Relaxed structures: Nb2O5

In Nb2O5, one O atom in 20 (site 2 of 3) was replaced by N, F or Cl. All runs used one cell of 28 atoms, in which the atoms and the lattice relaxed.

N substituting for O (site 2 of 3) in Nb2O5 (Pbam), 1 in 20, spin-polarized, relaxed in PBE:
28
Lattice="5.9042 0.0072 -3.6452 -5.9042 -0.0072 -3.6452 0.0155 12.1838 0" pbc="T T T"
Nb -0.709 1.777 -5.468
O 0.799 2.782 -5.468
N -2.223 3.202 -5.468
Nb 2.215 4.33 -5.468
O 2.922 6.11 -5.468
Nb -2.196 7.849 -5.468
O 2.27 8.937 -5.468
O -0.676 9.308 -5.468
Nb 0.752 10.404 -5.468
O -0.072 12.122 -5.468
O -1.356 1.571 -3.653
O 4.319 7.609 -3.651
O 4.548 1.578 -3.638
O -4.3 4.548 -3.648
O 1.604 4.555 -3.643
O -1.585 7.602 -3.639
O -4.543 10.673 -3.646
O 1.361 10.681 -3.644
O -0.026 0.009 -1.823
Nb -0.745 1.776 -1.823
O 0.709 2.82 -1.823
O -2.202 3.315 -1.823
Nb 2.171 4.334 -1.823
O 2.935 6.123 -1.823
Nb -2.186 7.863 -1.823
O 2.255 8.934 -1.823
O -0.69 9.36 -1.823
Nb 0.772 10.408 -1.823

F substituting for O (site 2 of 3) in Nb2O5 (Pbam), 1 in 20, relaxed in PBE:
28
Lattice="5.6801 -0.0271 -3.5703 -5.6801 0.0271 -3.5703 -0.0591 12.2682 0" pbc="T T T"
Nb -0.755 1.59 -5.355
O 0.576 2.813 -5.355
F -2.224 3.424 -5.355
Nb 1.919 4.398 -5.355
O 2.792 6.112 -5.355
Nb -2.014 7.902 -5.355
O 2.219 8.911 -5.355
O -0.611 9.449 -5.355
Nb 0.897 10.44 -5.355
O 0.059 12.241 -5.355
O -1.546 1.501 -3.609
O -4.461 4.755 -3.593
O -1.353 7.545 -3.577
O 4.327 7.518 -3.564
O 1.494 10.834 -3.562
O -4.187 10.861 -3.579
O 4.135 1.473 -3.532
O 1.219 4.728 -3.547
O -0.053 0.001 -1.785
Nb -0.88 1.726 -1.785
O 0.582 2.795 -1.785
O -2.316 3.349 -1.785
Nb 1.865 4.475 -1.785
O 2.768 6.12 -1.785
Nb -2.002 7.845 -1.785
O 2.218 8.95 -1.785
O -0.619 9.431 -1.785
Nb 0.803 10.543 -1.785

Cl substituting for O (site 2 of 3) in Nb2O5 (Pbam), 1 in 20, relaxed in PBE:
28
Lattice="5.7599 -0.1378 -3.599 -5.7599 0.1378 -3.599 -0.2976 12.5146 0" pbc="T T T"
Nb -0.552 1.56 -5.398
O 0.968 2.54 -5.398
Cl -1.622 4.236 -5.398
Nb 2.127 4.295 -5.398
Nb -2.512 8.196 -5.398
O 1.855 8.958 -5.398
O -0.973 9.61 -5.398
Nb 0.561 10.535 -5.398
O -0.286 12.337 -5.398
O -1.377 1.644 -3.669
O 1.358 4.547 -3.641
O -4.402 4.685 -3.557
O 3.923 7.684 -3.56
O -1.837 7.822 -3.638
O 1.113 10.97 -3.602
O -4.647 11.107 -3.595
O 4.383 1.506 -3.529
Nb -0.778 1.811 -1.799
O 0.762 2.762 -1.799
O -2.085 3.477 -1.799
Nb 1.856 4.563 -1.799
O -3.004 6.251 -1.799
O 2.178 6.408 -1.799
Nb -2.387 8.076 -1.799
O 1.878 9.232 -1.799
O -1.006 9.641 -1.799
Nb 0.436 10.752 -1.799
O -0.394 12.513 -1.799
